Relaxed structures: Ti2Zr3Al

One point defect at a time was put into Ti2Zr3Al: Ti-on-Zr antisite; Ti vacancy. The perfect cell has 24 atoms. Its lattice was held, and the atoms relaxed.

A neutral Ti-on-Zr antisite in Ti2Zr3Al (R32), 24-atom cell, relaxed in PBEsol (VASP):
24
Lattice="5.2718 -3.0437 4.8485 0 6.0873 4.8485 -5.2718 -3.0437 4.8485" pbc="T T T"
Zr -0.816 -1.514 2.447
Al -0.003 -3.044 4.849
Al 5.221 -3.044 4.849
Ti -2.608 -1.485 4.831
Ti 0.021 3.093 4.838
Ti 2.62 -1.475 4.858
Ti 0.048 0.012 4.907
Al 2.612 1.483 4.861
Zr -3.562 -2.993 7.244
Zr 4.334 1.541 7.245
Zr 1.719 -2.931 7.267
Zr -0.898 -1.582 7.291
Zr 4.334 -1.541 7.3
Zr -3.458 0 7.273
Ti 1.84 0 7.273
Zr -0.898 1.582 7.254
Zr 1.719 2.931 7.278
Zr -3.562 2.993 7.301
Ti 0.048 -0.012 9.639
Ti 0.021 -3.093 9.707
Al 2.612 -1.483 9.685
Ti -2.608 1.485 9.714
Ti 2.62 1.475 9.687
Zr -0.816 1.514 12.099

A neutral Ti vacancy in Ti2Zr3Al (R32), 24-atom cell, relaxed in PBEsol (VASP):
{"group": "R3", "cell": {"a": 10.544, "c": 14.546}, "sites": [["Al", "3a", 0, 0, 0.0118], ["Al", "9b", 0.1697, 0.3639, 0.3304], ["Ti", "3a", 0, 0, 0.6503], ["Ti", "9b", 0.0161, 0.4793, 0.6715], ["Ti", "9b", 0.1383, 0.8028, 0.6658], ["Zr", "9b", 0.0014, 0.832, 0.1824], ["Zr", "9b", 0.0022, 0.3444, 0.1694], ["Zr", "9b", 0.0022, 0.8289, 0.4777], ["Zr", "9b", 0.0031, 0.8384, 0.8376]]}
